Relaxed structures: Ti4Nb4Zn

One point defect at a time was put into Ti4Nb4Zn: Nb-on-Ti antisite; Zn-on-Nb antisite. The perfect cell has 27 atoms. Its lattice was held, and the atoms relaxed.

Ti4Nb4Zn (I4/mmm), relaxed in PBEsol:
{"group": "I4/mmm", "cell": {"a": 9.36, "c": 3.382}, "sites": [["Nb", "8i", 0, 0.3297, 0], ["Ti", "8h", 0.1641, 0.1641, 0.5], ["Zn", "2a", 0, 0, 0]]}

Ti4Nb4Zn (I4/mmm), relaxed in r2SCAN+D3(BJ):
{"group": "I4/mmm", "cell": {"a": 9.375, "c": 3.397}, "sites": [["Nb", "8i", 0, 0.3295, 0], ["Ti", "8h", 0.1636, 0.1636, 0.5], ["Zn", "2a", 0, 0, 0]]}

A neutral Nb-on-Ti antisite in Ti4Nb4Zn (I4/mmm), 27-atom cell, relaxed in r2SCAN:
{"group": "Fmm2", "cell": {"a": 10.26, "b": 13.357, "c": 13.357}, "sites": [["Nb", "4a", 0, 0, 0.9956], ["Nb", "8c", 0, 0.1656, 0.4986], ["Nb", "8c", 0, 0.1664, 0.1691], ["Nb", "16e", 0.1664, 0.1644, 0.9981], ["Nb", "16e", 0.1675, 0.1647, 0.6684], ["Ti", "4a", 0, 0, 0.6711], ["Ti", "8c", 0, 0.1622, 0.8321], ["Ti", "8d", 0.1646, 0, 0.1692], ["Ti", "8d", 0.1653, 0, 0.4987], ["Ti", "16e", 0.1651, 0.1651, 0.3335], ["Zn", "4a", 0, 0, 0.3343], ["Zn", "8d", 0.1716, 0, 0.8321]]}

A neutral Nb-on-Ti antisite in Ti4Nb4Zn (I4/mmm), 27-atom cell, relaxed in PBEsol:
{"group": "Fmm2", "cell": {"a": 10.146, "b": 13.237, "c": 13.237}, "sites": [["Nb", "4a", 0, 0, 0.9958], ["Nb", "8c", 0, 0.165, 0.4985], ["Nb", "8c", 0, 0.1661, 0.1692], ["Nb", "16e", 0.1666, 0.1646, 0.998], ["Nb", "16e", 0.1674, 0.1645, 0.6685], ["Ti", "4a", 0, 0, 0.6704], ["Ti", "8c", 0, 0.1626, 0.8321], ["Ti", "8d", 0.1648, 0, 0.1693], ["Ti", "8d", 0.1659, 0, 0.4987], ["Ti", "16e", 0.1653, 0.1651, 0.3334], ["Zn", "4a", 0, 0, 0.3344], ["Zn", "8d", 0.1712, 0, 0.8321]]}

A neutral Nb-on-Ti antisite in Ti4Nb4Zn (I4/mmm), 27-atom cell, relaxed in r2SCAN+D3(BJ):
{"group": "Fmm2", "cell": {"a": 10.191, "b": 13.258, "c": 13.258}, "sites": [["Nb", "4a", 0, 0, 0.9954], ["Nb", "8c", 0, 0.1652, 0.4982], ["Nb", "8c", 0, 0.1662, 0.1693], ["Nb", "16e", 0.1666, 0.1644, 0.9978], ["Nb", "16e", 0.1675, 0.1645, 0.6686], ["Ti", "4a", 0, 0, 0.6713], ["Ti", "8c", 0, 0.162, 0.832], ["Ti", "8d", 0.1647, 0, 0.1696], ["Ti", "8d", 0.1654, 0, 0.4984], ["Ti", "16e", 0.1651, 0.1648, 0.3335], ["Zn", "4a", 0, 0, 0.3343], ["Zn", "8d", 0.1717, 0, 0.8321]]}

A neutral Zn-on-Nb antisite in Ti4Nb4Zn (I4/mmm), 27-atom cell, relaxed in r2SCAN:
{"group": "Imm2", "cell": {"a": 9.445, "b": 10.26, "c": 9.445}, "sites": [["Nb", "2b", 0, 0.5, 0.3388], ["Nb", "4c", 0.1686, 0, 0.5016], ["Nb", "4d", 0, 0.1657, 0.33], ["Nb", "4d", 0, 0.1686, 0.6746], ["Nb", "8e", 0.1732, 0.3276, 0.4947], ["Ti", "4c", 0.1555, 0, 0.1543], ["Ti", "4c", 0.1585, 0, 0.8436], ["Ti", "8e", 0.159, 0.3497, 0.8315], ["Ti", "8e", 0.1698, 0.3323, 0.1708], ["Zn", "2b", 0, 0.5, 0.0198], ["Zn", "2b", 0, 0.5, 0.6483], ["Zn", "4d", 0, 0.1811, 0.9983]]}

A neutral Zn-on-Nb antisite in Ti4Nb4Zn (I4/mmm), 27-atom cell, relaxed in PBEsol:
{"group": "Imm2", "cell": {"a": 9.36, "b": 10.146, "c": 9.36}, "sites": [["Nb", "2b", 0, 0.5, 0.3389], ["Nb", "4c", 0.1695, 0, 0.5004], ["Nb", "4d", 0, 0.1657, 0.3293], ["Nb", "4d", 0, 0.1677, 0.6735], ["Nb", "8e", 0.1729, 0.3274, 0.4959], ["Ti", "4c", 0.157, 0, 0.1557], ["Ti", "4c", 0.1596, 0, 0.8427], ["Ti", "8e", 0.1593, 0.348, 0.8318], ["Ti", "8e", 0.1694, 0.3324, 0.1705], ["Zn", "2b", 0, 0.5, 0.0184], ["Zn", "2b", 0, 0.5, 0.6496], ["Zn", "4d", 0, 0.1798, 0.9984]]}

A neutral Zn-on-Nb antisite in Ti4Nb4Zn (I4/mmm), 27-atom cell, relaxed in r2SCAN+D3(BJ):
{"group": "Imm2", "cell": {"a": 9.375, "b": 10.191, "c": 9.375}, "sites": [["Nb", "2b", 0, 0.5, 0.3386], ["Nb", "4c", 0.1692, 0, 0.5012], ["Nb", "4d", 0, 0.1657, 0.3294], ["Nb", "4d", 0, 0.1685, 0.6751], ["Nb", "8e", 0.1737, 0.3277, 0.4953], ["Ti", "4c", 0.1556, 0, 0.1543], ["Ti", "4c", 0.1585, 0, 0.844], ["Ti", "8e", 0.1587, 0.3495, 0.8314], ["Ti", "8e", 0.1694, 0.3325, 0.1704], ["Zn", "2b", 0, 0.5, 0.0192], ["Zn", "2b", 0, 0.5, 0.6489], ["Zn", "4d", 0, 0.1809, 0.9983]]}
